Relaxed structures: In4PSb3

In In4PSb3, every In atom was replaced by Al or Ga. Each began in the structure of In4PSb3, and the atoms and the lattice relaxed within its symmetry.

Al4PSb3 (P-4m2), relaxed in PBEsol (VASP):
{"group": "P-4m2", "cell": {"a": 4.239, "c": 11.959}, "sites": [["Al", "2g", 0, 0.5, 0.1325], ["Al", "2g", 0, 0.5, 0.6037], ["P", "1d", 0, 0, 0.5], ["Sb", "1a", 0, 0, 0], ["Sb", "2f", 0.5, 0.5, 0.2644]]}

Al4PSb3 (P-4m2), relaxed in r2SCAN (VASP):
{"group": "P-4m2", "cell": {"a": 4.245, "c": 11.999}, "sites": [["Al", "2g", 0, 0.5, 0.1323], ["Al", "2g", 0, 0.5, 0.6042], ["P", "1d", 0, 0, 0.5], ["Sb", "1a", 0, 0, 0], ["Sb", "2f", 0.5, 0.5, 0.264]]}

Ga4PSb3 (P-4m2), relaxed in PBEsol (VASP):
{"group": "P-4m2", "cell": {"a": 4.208, "c": 11.853}, "sites": [["Ga", "2g", 0, 0.5, 0.1316], ["Ga", "2g", 0, 0.5, 0.6058], ["P", "1d", 0, 0, 0.5], ["Sb", "1a", 0, 0, 0], ["Sb", "2f", 0.5, 0.5, 0.2627]]}

Ga4PSb3 (P-4m2), held on the lattice of In4PSb3, relaxed in PBEsol (VASP):
{"group": "P-4m2", "cell": {"a": 4.503, "c": 12.696}, "sites": [["Ga", "2g", 0, 0.5, 0.1314], ["Ga", "2g", 0, 0.5, 0.6075], ["P", "1d", 0, 0, 0.5], ["Sb", "1a", 0, 0, 0], ["Sb", "2f", 0.5, 0.5, 0.2617]]}

Ga4PSb3 (P-4m2), held on the lattice of In4PSb3, relaxed in r2SCAN (VASP):
{"group": "P-4m2", "cell": {"a": 4.524, "c": 12.767}, "sites": [["Ga", "2g", 0, 0.5, 0.1305], ["Ga", "2g", 0, 0.5, 0.6083], ["P", "1d", 0, 0, 0.5], ["Sb", "1a", 0, 0, 0], ["Sb", "2f", 0.5, 0.5, 0.2612]]}
